Crystal record: Y2NbVO8 (I-4)

Y2NbVO8 was derived from YNbO4 (I41/a) by replacing 50% of the Nb by V in an ordered pattern.

How was it computed?
VASP relaxed the cell in HSE06, with PBE PAW potentials (O, V_sv, Y_sv, Nb_sv), a 520 eV cutoff, Gaussian smearing of 0.02 eV, 25% exact exchange screened at 0.2 1/Å, and energies, forces and stresses corrected to twice the k-points along each axis by r2SCAN's change. A copy was also relaxed with r2SCAN (VASP) and the machine-learned potential PET-OMat-S.

Computing times, on virtual CPUs of a shared Intel Xeon server
Method | k-points | One run
HSE06 (VASP) | 3×3×3 | 11 min on 16 CPUs
r2SCAN (VASP) | 7×7×7 | 3.1 min on 8 CPUs
HSE06+BSE (VASP) | 6×6×6 | 54 min on 16 CPUs
PET-OMat-S | n/a | under 1 s on 1 CPU
One run is the wall time to compute the 12-atom cell from scratch, at fixed geometry with those k-points, plus any analysis of its bands, orbitals and charges, which differs between methods. Semilocal runs correct the energies, forces and stresses of HSE06 (VASP) for a coarse k-mesh, and a single run's time leaves them out. The time of a method with +BSE in its name includes its semilocal bands and screening, but not the run whose gap it borrows.

The HSE06 k-mesh is coarse, which can put its gap about 0.05 eV off.

Where are the atoms?
The crystal is tetragonal (I-4). Its primitive cell in extended XYZ format, in Å:
12
Lattice="-2.5575 2.5575 5.5399 2.5575 -2.5575 5.5399 2.5575 2.5575 -5.5399" pbc="T T T"
O 0.815 1.379 4.605
O 1.735 -1.194 3.692
O 1.364 0.822 1.848
O 1.379 -0.815 6.475
O 1.742 1.179 -0.935
O 3.38 1.194 3.692
O 3.751 -0.822 1.848
O 1.179 3.372 0.935
Y 0 2.557 2.77
Y 0 0 0
V 2.557 0 2.77
Nb 0 0 5.54

What does the calculation predict?
Method | Band gap (eV) | Formation energy (eV/atom) | Volume per atom (Å³) | Bulk modulus (GPa)
HSE06 | 4.61 | −3.261 | 12.08 | n/a
r2SCAN | 3.25 | −3.412 | 12.15 | n/a
PET-OMat-S | n/a | n/a | 12.52 | 134

In HSE06 the valence edge is mainly O p. mTASK in the program VASP has no result, as it failed a test of convergence. Excitons were added by the Bethe-Salpeter equation (HSE06+BSE, in VASP), on PBEsol bands moved rigidly to the gap of HSE06. In tests, such excitons' binding energies lay up to 35% above those of published calculations. The ions are held still. In a polar crystal their screening weakens the real binding, at times severalfold if it is well under 1 eV. The equation's k-mesh and limited bands can put its refractive index 5% off, or 10% near the absorption edge. HSE06's gap is often 1 to 3 eV too narrow in a wide-gap crystal, and about 1 eV in a thin film, which puts the excitons too low by as much, and an index up to 15% too high. In HSE06+BSE, the lowest direct exciton's binding energy is 1.06 eV, the lowest bright exciton's energy is 3.78 eV and the mean refractive index at 589 nm is 2.23. The binding energy counts from the smallest direct gap, and that exciton is dark or weak.

What is known of its stability?
At 0 K, PBEsol in the program Quantum ESPRESSO finds almost no stiffness against one strain.